Trigonal CsLiInBi from first principles

This crystal was built from CsNaTlBi (R3m) by replacing Tl by In, then replacing Na by Li.

How was it computed?
PBEsol: plane-wave DFT (VASP), gave the structure
HSE06: hybrid DFT (VASP), relaxed for itself
PET-OMAD-S: machine-learned potential, relaxed for itself
r2SCAN: meta-GGA DFT (GPAW), relaxed for itself

Computing times, on virtual CPUs of a shared Intel Xeon server
Method | k-points | One run
PBEsol (VASP) | 6×6×6 | not given
r2SCAN (GPAW) | 6×6×6 | 4.6 min on 4 CPUs
HSE06 (VASP) | 3×3×3 | not given
PET-OMAD-S | n/a | under 1 s on 1 CPU
One run is the wall time to compute the 4-atom cell from scratch, at fixed geometry with those k-points, plus any analysis of its bands, orbitals and charges, which differs between methods. Semilocal runs correct the energies, forces and stresses of HSE06 (VASP) for a coarse k-mesh, and a single run's time leaves them out.

Spin-orbit coupling is left out of the properties listed below, though the crystal holds Bi. The HSE06 k-mesh is coarse, which can put its gap about 0.05 eV off.

Where are the atoms?
The crystal is trigonal, R3m (No. 160, hexagonal axes), with a = 4.820 Å, c = 21.514 Å. Its sites are Li 3a (0, 0, 0.5174); Cs 3a (0, 0, 0.0013); In 3a (0, 0, 0.7934); Bi 3a (0, 0, 0.2033).

What does the calculation predict?
Band gap (eV): PBEsol gives 0.25, HSE06 gives 0.58, r2SCAN gives 0.52
Formation energy (eV/atom): PBEsol gives −0.338, HSE06 gives −0.391, PET-OMAD-S gives −0.350, r2SCAN gives −0.444
Volume per atom (Å³): PBEsol gives 36.07, HSE06 gives 37.78, PET-OMAD-S gives 35.75, r2SCAN gives 37.74
Bulk modulus (GPa): PBEsol gives 17, PET-OMAD-S gives 16, r2SCAN gives 17
Harmonic-mean electron mass (m_e): HSE06 gives 0.227
Harmonic-mean hole mass (m_e): HSE06 gives 0.27, r2SCAN gives 0.32
Shear modulus (GPa): PBEsol gives 10, PET-OMAD-S gives 10, r2SCAN gives 10
Debye temperature from elasticity (K): PBEsol gives 139, PET-OMAD-S gives 137, r2SCAN gives 139

What is known of its stability?
At 0 K, PBEsol finds no imaginary vibration at the zone centre.